Magnetic moments of K2BaV4O12 (I-4)

The starting structure is that of K2SrP4O12 (I-4), with P replaced by V, and Sr replaced by Ba.

VASP relaxed the atoms and the lattice in PBE+U, with PBE PAW potentials (O, K_sv, V_pv, Ba_sv_GW), a 520 eV cutoff, Gaussian smearing of 0.05 eV, U = 3.25 eV on V d and 4×4×4 k-points along the computed cell's own vectors. r2SCAN was run once at that geometry, with no U, from the same starting spins. The spins are collinear and spin–orbit coupling is left out, so no moment has an orbital part. An atom's moment is the part within a sphere round it, so the atoms' moments needn't add up to the cell's.

Computing times, on virtual CPUs of a shared Intel Xeon server
Method | k-points | Work | Runs | Total CPU time
PBE+U (VASP) | 4×4×4 | 1 cell of 19 atoms, relaxed | 6 | 3.4 h
r2SCAN (VASP) | 4×4×4 | 1 cell of 19 atoms, fixed geometry | 1 | 72 min
A total includes any relaxation, mostly from another method's geometry, and further runs for band edges, spin states, other properties or references, whose cells and meshes can differ.

The PBE+U formation energy is against the pure elements, each relaxed by the same method but with no U on V. It includes the fitted corrections of Wang et al. (2021) that the Materials Project uses: −0.687 eV for each O and −1.700 eV for each V. In a test on known compounds, such values lay typically 0.05 eV per atom from measured enthalpies, and over 0.18 in one case of ten. It doesn't show whether the crystal is stable against other compounds.

Property | Method and value
Net spin moment of the 19-atom cell | PBE+U gives 0.00 μB, r2SCAN gives 0.01 μB
Formation energy | PBE+U gives −2.545 eV/atom
Volume | PBE+U gives 18.67 Å³ per atom

In PBE+U the state given has no atom with a moment of 0.1 μB or more, and a gap at the computed k-points. Its spins started with sizes of 3 μB on V. The crystal was first relaxed from a start with parallel spins, and two other patterns of signs were then tried at that geometry. Both ended with much the same moments as the first. An order that wasn't tried may lie lower. The relaxation kept the symmetry of the atoms and their starting spins. Any distortions of under 0.02 Å were then averaged out.

The crystal is tetragonal (I-4). Its 19-atom cell in JSON:
{"lattice_angstrom": [[-4.0681, 4.0681, 5.3597], [4.0681, -4.0681, 5.3597], [4.0681, 4.0681, -5.3597]], "species": ["O", "O", "O", "O", "O", "O", "O", "O", "O", "O", "O", "O", "K", "K", "V", "V", "V", "V", "Ba"], "fractional": [[0.9836, 0.1419, 0.2629], [0.879, 0.7207, 0.7371], [0.2793, 0.0164, 0.1583], [0.8255, 0.4406, 0.1861], [0.2545, 0.6394, 0.8139], [0.9645, 0.9028, 0.5265], [0.3763, 0.438, 0.4735], [0.0972, 0.6237, 0.0617], [0.5594, 0.7455, 0.3849], [0.562, 0.0355, 0.9383], [0.8581, 0.121, 0.8417], [0.3606, 0.1745, 0.6151], [0.321, 0.321, 0.0], [0.679, 0.679, 0.0], [0.8084, 0.8666, 0.6079], [0.1334, 0.7412, 0.9418], [0.7994, 0.1916, 0.0582], [0.2588, 0.2006, 0.3921], [0.25, 0.75, 0.5]]}

Spin moments in μB, in the same order of atoms:
PBE+U: 0.00 0.00 0.00 0.00 0.00 0.00 0.00 0.00 0.00 0.00 0.00 0.00 0.00 0.00 0.00 0.00 0.00 0.00 0.00
r2SCAN: 0.00 0.00 0.00 0.00 0.00 0.00 0.00 0.00 0.00 0.00 0.00 0.00 0.00 0.00 0.00 0.00 0.00 0.00 0.00